Relaxed structures: MnPtGa

Biaxial strain was applied to MnPtGa in the (0001) plane. Positive strain is tensile. The atoms and the rest of the lattice relaxed, so that the only stress is the imposed one.

MnPtGa (P63/mmc), spin-polarized, relaxed in optB86b-vdW (VASP):
{"group": "P6_3/mmc", "cell": {"a": 4.325, "c": 5.371}, "sites": [["Ga", "2d", "1/3", "2/3", 0.75], ["Mn", "2a", 0, 0, 0], ["Pt", "2c", "1/3", "2/3", 0.25]]}

MnPtGa (P63/mmc), -0.8% biaxial strain in the (0001) plane, spin-polarized, relaxed in LDA (GPAW):
{"group": "P6_3/mmc", "cell": {"a": 4.225, "c": 5.287}, "sites": [["Ga", "2d", "1/3", "2/3", 0.75], ["Mn", "2a", 0, 0, 0], ["Pt", "2c", "1/3", "2/3", 0.25]]}

MnPtGa (P63/mmc), -0.8% biaxial strain in the (0001) plane, spin-polarized, relaxed in optB86b-vdW (VASP):
{"group": "P6_3/mmc", "cell": {"a": 4.29, "c": 5.407}, "sites": [["Ga", "2d", "1/3", "2/3", 0.75], ["Mn", "2a", 0, 0, 0], ["Pt", "2c", "1/3", "2/3", 0.25]]}

MnPtGa (P63/mmc), -1.6% biaxial strain in the (0001) plane, spin-polarized, relaxed in LDA (GPAW):
{"group": "P6_3/mmc", "cell": {"a": 4.191, "c": 5.321}, "sites": [["Ga", "2d", "1/3", "2/3", 0.75], ["Mn", "2a", 0, 0, 0], ["Pt", "2c", "1/3", "2/3", 0.25]]}

MnPtGa (P63/mmc), -1.6% biaxial strain in the (0001) plane, spin-polarized, relaxed in optB86b-vdW (VASP):
{"group": "P6_3/mmc", "cell": {"a": 4.256, "c": 5.446}, "sites": [["Ga", "2d", "1/3", "2/3", 0.75], ["Mn", "2a", 0, 0, 0], ["Pt", "2c", "1/3", "2/3", 0.25]]}

MnPtGa (P63/mmc), -2.4% biaxial strain in the (0001) plane, spin-polarized, relaxed in LDA (GPAW):
{"group": "P6_3/mmc", "cell": {"a": 4.157, "c": 5.355}, "sites": [["Ga", "2d", "1/3", "2/3", 0.75], ["Mn", "2a", 0, 0, 0], ["Pt", "2c", "1/3", "2/3", 0.25]]}

MnPtGa (P63/mmc), -2.4% biaxial strain in the (0001) plane, spin-polarized, relaxed in optB86b-vdW (VASP):
{"group": "P6_3/mmc", "cell": {"a": 4.221, "c": 5.492}, "sites": [["Ga", "2d", "1/3", "2/3", 0.75], ["Mn", "2a", 0, 0, 0], ["Pt", "2c", "1/3", "2/3", 0.25]]}

MnPtGa (P63/mmc), -2.4% biaxial strain in the (0001) plane, other dimensions held, spin-polarized, relaxed in LDA (GPAW):
{"group": "P6_3/mmc", "cell": {"a": 4.157, "c": 5.252}, "sites": [["Ga", "2d", "1/3", "2/3", 0.75], ["Mn", "2a", 0, 0, 0], ["Pt", "2c", "1/3", "2/3", 0.25]]}

MnPtGa (P63/mmc), -2.4% biaxial strain in the (0001) plane, other dimensions held, spin-polarized, relaxed in optB86b-vdW (VASP):
{"group": "P6_3/mmc", "cell": {"a": 4.221, "c": 5.371}, "sites": [["Ga", "2d", "1/3", "2/3", 0.75], ["Mn", "2a", 0, 0, 0], ["Pt", "2c", "1/3", "2/3", 0.25]]}
